Computed properties of SrCa5Ir2O12 (P1)

This crystal was modelled from Ca3IrO6 (R-3) by replacing 16.7% of the Ca by Sr in an ordered pattern.

Method
VASP relaxed the cell in r2SCAN, with PBE PAW potentials (O, Ca_sv, Sr_sv, Ir), a 520 eV cutoff, Gaussian smearing of 0.02 eV. That geometry also served for the hybrid HSE06 (VASP).

Computing times, on virtual CPUs of a shared AMD EPYC server
Method | k-points | One run
r2SCAN (VASP) | 3×3×3 | not given
r2SCAN (GPAW) | 3×3×3 | 2.1 h on 8 CPUs
mTASK (VASP) | 3×3×3 | not given
sX-LDA (VASP) | 2×2×2 | not given
HSE06 (VASP) | 2×2×2 | not given
HSE06 (Quantum ESPRESSO) | 2×2×2 | not given
One run is the wall time to compute the 20-atom cell from scratch, at fixed geometry with those k-points, plus any analysis of its bands, orbitals and charges, which differs between methods.

Spin-orbit coupling is left out of the properties listed below, though the crystal holds Ir. The spins were started parallel, and another order may lie lower.

Properties
Method | Band gap (eV) | Formation energy (eV/atom) | Spin moment per atom (μB) | Volume per atom (Å³)
r2SCAN | 0.74 | −2.350 | 0.30 | 14.30
HSE06 | 1.92 | n/a | 0.30 | n/a

In r2SCAN the valence edge is mainly O p and Ir d; the conduction edge is mainly Ir d and O p. LDA in the program VASP disagrees on the spin moment per atom, giving 0.00 μB. Local-orbital LDA in the program SIESTA disagrees on the band gap, giving 0.02 eV.

Stability
At 0 K, the machine-learned potential MACE-MPA-0 finds no imaginary vibration at the zone centre.

Structure
Triclinic, P1 (No. 1), with a = 6.584 Å, b = 6.592 Å, c = 6.601 Å, α = 91.6°, β = 92.0°, γ = 92.3°
O (0.719, 0.921, 0.051), (0.284, 0.076, 0.951), (0.048, 0.713, 0.923), (0.953, 0.279, 0.062), (0.918, 0.032, 0.719), (0.083, 0.943, 0.277), (0.220, 0.441, 0.573), (0.779, 0.579, 0.435), (0.548, 0.222, 0.434), (0.440, 0.788, 0.569), (0.429, 0.564, 0.219), (0.573, 0.441, 0.782)
Sr (0.933, 0.244, 0.431)
Ca (0.068, 0.754, 0.570), (0.434, 0.933, 0.246), (0.568, 0.067, 0.757), (0.249, 0.432, 0.936), (0.754, 0.570, 0.064)
Ir (0.002, 0.995, 0.998), (0.500, 0.506, 0.502)